Relaxed structures: ScAgCr2O8

In ScAgCr2O8 at 7.5 GPa, every Cr atom was replaced by Mo or W. Each began in the structure of ScAgCr2O8, and the atoms and the lattice relaxed at 7.5 GPa within its symmetry.

ScAgCr2O8 (I-4m2), at 7.5 GPa, relaxed in r2SCAN (our DFT code):
{"group": "I-4m2", "cell": {"a": 6.815, "c": 6.017}, "sites": [["Ag", "2a", 0, 0, 0], ["Cr", "2b", 0, 0, 0.5], ["Cr", "2c", 0, 0.5, 0.25], ["O", "8i", 0, 0.1992, 0.6521], ["O", "8i", 0, 0.3173, 0.0719], ["Sc", "2d", 0, 0.5, 0.75]]}

ScAgCr2O8 (I-4m2), at 7.5 GPa, relaxed in rev-vdW-DF2 (CP2K):
{"group": "I-4m2", "cell": {"a": 6.843, "c": 6.047}, "sites": [["Ag", "2a", 0, 0, 0], ["Cr", "2b", 0, 0, 0.5], ["Cr", "2c", 0, 0.5, 0.25], ["O", "8i", 0, 0.2008, 0.6519], ["O", "8i", 0, 0.3171, 0.0701], ["Sc", "2d", 0, 0.5, 0.75]]}

ScAgMo2O8 (I-4m2), at 7.5 GPa, relaxed in r2SCAN (our DFT code):
{"group": "I-4m2", "cell": {"a": 7.045, "c": 6.204}, "sites": [["Ag", "2a", 0, 0, 0], ["Mo", "2b", 0, 0, 0.5], ["Mo", "2c", 0, 0.5, 0.25], ["O", "8i", 0, 0.2111, 0.652], ["O", "8i", 0, 0.3127, 0.0619], ["Sc", "2d", 0, 0.5, 0.75]]}

ScAgMo2O8 (I-4m2), at 7.5 GPa, relaxed in PBEsol (our DFT code):
{"group": "I-4m2", "cell": {"a": 7.021, "c": 6.153}, "sites": [["Ag", "2a", 0, 0, 0], ["Mo", "2b", 0, 0, 0.5], ["Mo", "2c", 0, 0.5, 0.25], ["O", "8i", 0, 0.2129, 0.6516], ["O", "8i", 0, 0.3113, 0.0606], ["Sc", "2d", 0, 0.5, 0.75]]}

ScAgW2O8 (I-4m2), at 7.5 GPa, relaxed in r2SCAN (our DFT code):
{"group": "I-4m2", "cell": {"a": 7.078, "c": 6.217}, "sites": [["Ag", "2a", 0, 0, 0], ["O", "8i", 0, 0.2125, 0.6512], ["O", "8i", 0, 0.3116, 0.0629], ["Sc", "2d", 0, 0.5, 0.75], ["W", "2b", 0, 0, 0.5], ["W", "2c", 0, 0.5, 0.25]]}

ScAgW2O8 (I-4m2), at 7.5 GPa, relaxed in PBEsol (our DFT code):
{"group": "I-4m2", "cell": {"a": 7.059, "c": 6.164}, "sites": [["Ag", "2a", 0, 0, 0], ["O", "8i", 0, 0.2146, 0.6507], ["O", "8i", 0, 0.3101, 0.0614], ["Sc", "2d", 0, 0.5, 0.75], ["W", "2b", 0, 0, 0.5], ["W", "2c", 0, 0.5, 0.25]]}

ScAgW2O8 (I-4m2), at 7.5 GPa, relaxed in rev-vdW-DF2 (CP2K):
{"group": "I-4m2", "cell": {"a": 7.089, "c": 6.225}, "sites": [["Ag", "2a", 0, 0, 0], ["O", "8i", 0, 0.2133, 0.6504], ["O", "8i", 0, 0.312, 0.062], ["Sc", "2d", 0, 0.5, 0.75], ["W", "2b", 0, 0, 0.5], ["W", "2c", 0, 0.5, 0.25]]}
